Relaxed structures: ZrAl3

Films of ZrAl3 with (100) faces were cut to different thicknesses. Each has the bulk's composition, and bare surfaces. The in-plane lattice was held at the bulk's, and all atoms relaxed.

ZrAl3 (I4/mmm), relaxed in PBEsol:
{"group": "I4/mmm", "cell": {"a": 3.985, "c": 17.181}, "sites": [["Al", "4c", 0, 0.5, 0], ["Al", "4d", 0, 0.5, 0.25], ["Al", "4e", 0, 0, 0.3748], ["Zr", "4e", 0, 0, 0.1188]]}

The (100) surface of ZrAl3 (I4/mmm), 4.0 Å film, relaxed in PBEsol:
16
Lattice="17.1831 0 0 0 3.9847 0 0 0 14.9926" pbc="T T F"
Al 8.592 0 6.019
Zr 6.538 1.992 6.285
Zr 10.645 1.992 6.285
Al 0 0 6.732
Al 4.387 0 6.666
Al 12.796 0 6.666
Al 1.843 1.992 6.774
Al 15.34 1.992 6.774
Al 6.748 0 8.219
Al 10.435 0 8.219
Al 4.204 1.992 8.326
Al 8.592 1.992 8.26
Al 12.979 1.992 8.326
Zr 2.053 0 8.707
Zr 15.13 0 8.707
Al 0 1.992 8.973

The (100) surface of ZrAl3 (I4/mmm), 6.0 Å film, relaxed in PBEsol:
24
Lattice="17.1831 0 0 0 3.9847 0 0 0 16.9853" pbc="T T F"
Al 0 0 6.404
Al 8.592 0 6.446
Al 4.31 0 6.546
Al 12.873 0 6.546
Al 2.247 1.992 6.504
Zr 6.517 1.992 6.52
Zr 10.666 1.992 6.52
Al 14.936 1.992 6.504
Zr 2.002 0 8.493
Al 6.492 0 8.493
Al 10.691 0 8.493
Zr 15.181 0 8.493
Al 0 1.992 8.493
Al 4.284 1.992 8.493
Al 8.592 1.992 8.493
Al 12.899 1.992 8.493
Al 4.31 0 10.44
Al 12.873 0 10.44
Al 8.592 0 10.539
Al 2.247 1.992 10.482
Zr 6.517 1.992 10.465
Zr 10.666 1.992 10.465
Al 14.936 1.992 10.482
Al 0 0 10.581

The (100) surface of ZrAl3 (I4/mmm), 8.0 Å film, relaxed in PBEsol:
32
Lattice="17.1831 0 0 0 3.9847 0 0 0 18.9779" pbc="T T F"
Al 8.592 0 6.344
Al 0 0 6.43
Al 2.162 1.992 6.517
Zr 6.467 1.992 6.457
Zr 10.716 1.992 6.457
Al 15.021 1.992 6.517
Al 4.25 0 6.558
Al 12.933 0 6.558
Al 6.466 0 8.412
Al 10.717 0 8.412
Al 8.592 1.992 8.353
Al 4.271 1.992 8.488
Al 12.912 1.992 8.488
Zr 1.986 0 8.567
Zr 15.197 0 8.567
Al 0 1.992 8.56
Al 8.592 0 10.418
Zr 6.605 1.992 10.411
Zr 10.578 1.992 10.411
Al 4.32 0 10.49
Al 12.863 0 10.49
Al 0 0 10.625
Al 2.126 1.992 10.566
Al 15.058 1.992 10.566
Al 4.341 1.992 12.42
Al 12.842 1.992 12.42
Zr 2.124 0 12.521
Al 6.429 0 12.461
Al 10.754 0 12.461
Zr 15.059 0 12.521
Al 8.592 1.992 12.548
Al 0 1.992 12.634

The (100) surface of ZrAl3 (I4/mmm), 10.0 Å film, relaxed in PBEsol:
40
Lattice="17.1831 0 0 0 3.9847 0 0 0 20.9706" pbc="T T F"
Al 0 0 6.323
Al 8.592 0 6.389
Al 2.192 1.992 6.458
Zr 6.486 1.992 6.506
Zr 10.697 1.992 6.506
Al 14.992 1.992 6.458
Al 4.272 0 6.551
Al 12.911 0 6.551
Al 0 1.992 8.435
Al 8.592 1.992 8.417
Zr 1.998 0 8.505
Al 6.447 0 8.455
Al 10.736 0 8.455
Zr 15.185 0 8.505
Al 4.279 1.992 8.494
Al 12.904 1.992 8.494
Al 0 0 10.485
Al 4.312 0 10.485
Al 8.592 0 10.485
Al 12.871 0 10.485
Al 2.148 1.992 10.485
Zr 6.59 1.992 10.485
Zr 10.593 1.992 10.485
Al 15.035 1.992 10.485
Zr 1.998 0 12.466
Al 6.447 0 12.515
Al 10.736 0 12.515
Zr 15.185 0 12.466
Al 0 1.992 12.536
Al 4.279 1.992 12.477
Al 12.904 1.992 12.477
Al 8.592 1.992 12.554
Al 4.272 0 14.42
Al 12.911 0 14.42
Al 2.192 1.992 14.513
Zr 6.486 1.992 14.465
Zr 10.697 1.992 14.465
Al 14.992 1.992 14.513
Al 0 0 14.647
Al 8.592 0 14.581
